Relaxed structures: TiVO4

Films of TiVO4 with (100) faces were cut to different thicknesses. Each has the bulk's composition, and bare surfaces. Indices refer to the conventional cell of the ordered crystal (Pmn21). The in-plane lattice was held at the bulk's, and all atoms relaxed.

TiVO4 (Pmn21), spin-polarized, relaxed in PBEsol (Quantum ESPRESSO):
{"group": "Pmn2_1", "cell": {"a": 3.723, "b": 5.903, "c": 8.788}, "sites": [["O", "2a", 0, 0.0016, 0.7663], ["O", "2a", 0, 0.2802, 0.4146], ["O", "2a", 0, 0.5083, 0.74], ["O", "2a", 0, 0.7782, 0.0801], ["Ti", "2a", 0, 0.2517, 0.6356], ["V", "2a", 0, 0.7509, 0.8634]]}

The (100) surface of TiVO4 (Pmn21), 3.7 Å film, spin-polarized, relaxed in PBEsol (Quantum ESPRESSO):
12
Lattice="5.9023 0 0 0 8.7869 0 0 0 14.8615" pbc="T T F"
O 4.434 4.011 6.248
O 1.476 0.446 6.305
O 2.945 6.539 6.661
O 5.843 6.586 6.653
V 4.409 5.635 6.967
Ti 1.457 7.536 7.002
V 1.493 1.242 7.894
Ti 4.446 3.143 7.86
O 2.958 2.146 8.2
O 0.059 2.193 8.209
O 4.426 4.84 8.557
O 1.468 8.404 8.613

The (100) surface of TiVO4 (Pmn21), 5.6 Å film, spin-polarized, relaxed in PBEsol (Quantum ESPRESSO):
18
Lattice="5.9023 0 0 0 8.7869 0 0 0 16.7229" pbc="T T F"
O 0.078 6.501 5.858
O 3.076 6.682 5.876
V 4.499 6.027 6.689
Ti 1.54 7.156 6.717
O 4.388 4.281 6.886
O 1.425 0.18 6.955
V 1.374 1.228 8.361
O 5.786 2.129 8.361
O 2.778 2.256 8.361
Ti 4.327 3.216 8.361
O 1.602 6.388 8.361
O 4.556 6.607 8.361
O 1.425 0.18 9.768
O 4.388 4.281 9.837
V 4.499 6.027 10.034
Ti 1.54 7.156 10.005
O 3.076 6.682 10.847
O 0.078 6.501 10.865

The (100) surface of TiVO4 (Pmn21), 7.4 Å film, spin-polarized, relaxed in PBEsol (Quantum ESPRESSO):
24
Lattice="5.9023 0 0 0 8.7869 0 0 0 18.5844" pbc="T T F"
O 1.477 0.452 6.35
O 4.428 4.013 6.35
O 2.993 6.555 6.307
O 5.848 6.564 6.307
Ti 1.472 7.517 6.722
V 4.423 5.665 6.766
V 1.476 1.141 8.11
O 2.955 2.157 8.097
O 5.898 2.154 8.097
Ti 4.427 3.192 8.125
O 4.423 5.327 8.461
O 1.472 7.984 8.492
O 1.48 0.933 10.123
O 4.43 3.591 10.093
V 4.426 5.534 10.474
O 0.004 6.548 10.488
O 2.947 6.55 10.488
Ti 1.475 7.585 10.46
V 1.479 1.272 11.818
Ti 4.43 3.124 11.863
O 4.425 4.846 12.235
O 1.474 8.407 12.235
O 0.055 2.171 12.277
O 2.91 2.161 12.278
